Relaxed structures: Hf2N2O

Films of Hf2N2O with (101) faces were cut to different thicknesses. Each has the bulk's composition, and bare surfaces. Indices refer to the conventional cell of the ordered crystal (I4/mmm). The in-plane lattice was held at the bulk's, and all atoms relaxed.

Hf2N2O (I4/mmm), relaxed in PBEsol (Quantum ESPRESSO):
{"group": "I4/mmm", "cell": {"a": 3.98, "c": 10.872}, "sites": [["Hf", "4e", 0, 0, 0.3212], ["N", "4d", 0, 0.5, 0.25], ["O", "2b", 0, 0, 0.5]]}

The (101) surface of Hf2N2O (I4/mmm), 3.7 Å film, relaxed in r2SCAN (VASP):
5
Lattice="3.9808 0 0 -1.9904 5.7647 0 0 0 14.8618" pbc="T T F"
N 0 3.623 6.5
Hf 1.99 2.965 6.878
O 1.99 1.094 7.431
Hf 0 4.987 7.984
N 1.99 4.329 8.362

The (101) surface of Hf2N2O (I4/mmm), 3.7 Å film, relaxed in PBEsol (Quantum ESPRESSO):
5
Lattice="3.9803 0 0 -1.9902 5.789 0 0 0 14.8618" pbc="T T F"
N 0 3.64 6.501
Hf 1.99 2.975 6.876
O 1.99 1.098 7.431
Hf 0 5.01 7.986
N 1.99 4.345 8.361

The (101) surface of Hf2N2O (I4/mmm), 7.4 Å film, relaxed in r2SCAN (VASP):
10
Lattice="3.9808 0 0 -1.9904 5.7647 0 0 0 18.5852" pbc="T T F"
N 0 3.592 6.508
Hf 1.99 2.965 6.838
O 1.99 1.11 7.405
Hf 0 5.035 8.045
N 1.99 4.284 8.381
N 0 5.034 10.204
Hf 1.99 4.283 10.541
O 1.99 2.444 11.18
Hf 1.99 0.589 11.748
N 1.99 5.727 12.078

The (101) surface of Hf2N2O (I4/mmm), 7.4 Å film, relaxed in PBEsol (Quantum ESPRESSO):
10
Lattice="3.9803 0 0 -1.9902 5.789 0 0 0 18.5852" pbc="T T F"
N 0 3.613 6.507
Hf 1.99 2.98 6.835
O 1.99 1.117 7.399
Hf 0 5.061 8.044
N 1.99 4.302 8.382
N 0 5.056 10.203
Hf 1.99 4.297 10.541
O 1.99 2.452 11.186
Hf 1.99 0.589 11.75
N 1.99 5.744 12.078

The (101) surface of Hf2N2O (I4/mmm), 11.2 Å film, relaxed in r2SCAN (VASP):
15
Lattice="3.9808 0 0 -1.9904 5.7647 0 0 0 22.3088" pbc="T T F"
N 0 3.592 6.501
Hf 1.99 2.965 6.827
O 1.99 1.115 7.415
Hf 0 5.036 8.048
N 1.99 4.29 8.363
N 0 5.004 10.208
Hf 1.99 4.281 10.499
O 1.99 2.46 11.154
Hf 1.99 0.64 11.81
N 1.99 5.681 12.1
N 1.99 0.63 13.946
Hf 1.99 5.649 14.261
O 1.99 3.805 14.893
Hf 1.99 1.956 15.482
N 0 1.328 15.808

The (101) surface of Hf2N2O (I4/mmm), 11.2 Å film, relaxed in PBEsol (Quantum ESPRESSO):
15
Lattice="3.9803 0 0 -1.9902 5.789 0 0 0 22.3088" pbc="T T F"
N 0 3.618 6.503
Hf 1.99 2.983 6.826
O 1.99 1.127 7.411
Hf 0 5.066 8.048
N 1.99 4.314 8.364
N 0 5.027 10.208
Hf 1.99 4.298 10.5
O 1.99 2.471 11.154
Hf 1.99 0.643 11.809
N 1.99 5.704 12.1
N 1.99 0.628 13.944
Hf 1.99 5.665 14.26
O 1.99 3.814 14.897
Hf 1.99 1.958 15.482
N 0 1.323 15.806
